TaFeGe (P-62m)

TaFeGe was modelled from CrFeGe (P-62m; itself made from CrCoAs by substitution) by replacing Cr by Ta.

Method
The geometry is from PBEsol (420 eV cutoff) under symmetry constraints. Single-point runs followed with r2SCAN.

Computing times, on virtual CPUs of a shared Intel Xeon (Granite Rapids) server
Method | k-points | One run
PBEsol | 6×6×10 | 3.8 min on 2 CPUs
r2SCAN | 6×6×10 | 5 min on 1 CPU
One run is the wall time to compute the 9-atom cell from scratch, at fixed geometry with those k-points, plus any analysis of its bands, orbitals and charges, which differs between methods.

The density of states is a broadened average over interpolated bands, and can be 20% or more from the value at the Fermi level itself. The spins were started parallel, and another order may lie lower.

Properties
Property | Method and value
Formation energy (eV/atom) | PBEsol gives −0.369
Spin moment per atom (μB) | PBEsol gives 0.02, r2SCAN gives 0.62
Volume per atom (Å³) | PBEsol gives 13.71
Density of states at E_F (states/eV per atom) | PBEsol gives 0.78, r2SCAN gives 0.65

It has no band gap in PBEsol, and the states at the Fermi level are mainly Fe d and Ta d. The machine-learned potential PET-OMat-S has no result, as it relaxes the crystal to another structure.

Structure
The crystal is hexagonal (P-62m). Its primitive cell in POSCAR format:
TaFeGe
1.0
6.1781 0 0
-3.089 5.3504 0
0 0 3.7323
Ta Fe Ge
3 3 3
Direct
0.5763 0 0
0 0.5763 0
0.4237 0.4237 0
0.2399 0 0.5
0 0.2399 0.5
0.7601 0.7601 0.5
0.3333 0.6667 0.5
0.6667 0.3333 0.5
0 0 0